Relaxed structures: TaMoS3Se

One point defect at a time was put into TaMoS3Se: Mo-on-S antisite (site 1 of 3); Se-on-Mo antisite; S-on-Ta antisite. The perfect cell has 24 atoms. Its lattice was held, and the atoms relaxed.

TaMoS3Se (P3m1), relaxed in rev-vdW-DF2 (VASP):
{"group": "P3m1", "cell": {"a": 3.276, "c": 12.444}, "sites": [["Mo", "1a", 0, 0, 0.2533], ["S", "1a", 0, 0, 0.616], ["S", "1c", "2/3", "1/3", 0.13], ["S", "1c", "2/3", "1/3", 0.3765], ["Se", "1a", 0, 0, 0.8829], ["Ta", "1c", "2/3", "1/3", 0.7412]]}

A neutral Mo-on-S antisite (site 1 of 3) in TaMoS3Se (P3m1), 24-atom cell, relaxed in rev-vdW-DF2 (VASP):
{"group": "P3m1", "cell": {"a": 6.553, "c": 12.444}, "sites": [["Mo", "1a", 0, 0, 0.2594], ["Mo", "1a", 0, 0, 0.5822], ["Mo", "3d", 0.0013, 0.5007, 0.261], ["S", "1b", "1/3", "2/3", 0.1366], ["S", "1b", "1/3", "2/3", 0.384], ["S", "3d", 0.004, 0.502, 0.6105], ["S", "3d", 0.33, 0.165, 0.3846], ["S", "3d", 0.3346, 0.1673, 0.1371], ["Se", "1a", 0, 0, 0.8877], ["Se", "3d", 0.5003, 0.0006, 0.8759], ["Ta", "1b", "1/3", "2/3", 0.7402], ["Ta", "3d", 0.3129, 0.1565, 0.7342]]}

A neutral Se-on-Mo antisite in TaMoS3Se (P3m1), 24-atom cell, relaxed in rev-vdW-DF2 (VASP):
24
Lattice="6.5528 0 0 -3.2764 5.6749 0 0 0 12.4442" pbc="T T T"
S 1.753 0.927 1.577
S 4.771 0.927 1.577
S 3.262 3.675 1.635
S -0.014 3.75 1.651
Se -0.014 0.613 3.184
Mo 1.689 2.784 3.17
Mo 4.835 2.784 3.17
Mo -0.014 5.642 3.171
S 3.262 3.678 4.702
S -0.014 3.752 4.69
S 1.76 0.934 4.772
S 4.764 0.934 4.772
S 1.623 2.84 7.67
S 4.901 2.84 7.67
S -0.014 5.67 7.678
S 3.262 5.669 7.682
Ta 1.622 0.954 9.232
Ta 4.902 0.954 9.232
Ta -0.014 3.776 9.235
Ta 3.262 3.77 9.236
Se 1.623 2.837 11.005
Se 4.901 2.837 11.005
Se -0.014 5.673 10.993
Se 3.262 5.672 10.991

A neutral S-on-Ta antisite in TaMoS3Se (P3m1), 24-atom cell, relaxed in rev-vdW-DF2 (VASP):
{"group": "P3m1", "cell": {"a": 6.553, "c": 12.444}, "sites": [["Mo", "1a", 0, 0, 0.2533], ["Mo", "3d", 0.5, 0.0001, 0.2522], ["S", "1a", 0, 0, 0.6061], ["S", "1b", "1/3", "2/3", 0.1286], ["S", "1b", "1/3", "2/3", 0.3752], ["S", "1b", "1/3", "2/3", 0.8181], ["S", "3d", 0.0111, 0.5056, 0.6119], ["S", "3d", 0.3318, 0.1659, 0.1297], ["S", "3d", 0.3343, 0.1671, 0.3759], ["Se", "1a", 0, 0, 0.8629], ["Se", "3d", 0.52, 0.04, 0.8897], ["Ta", "3d", 0.3516, 0.1758, 0.7258]]}
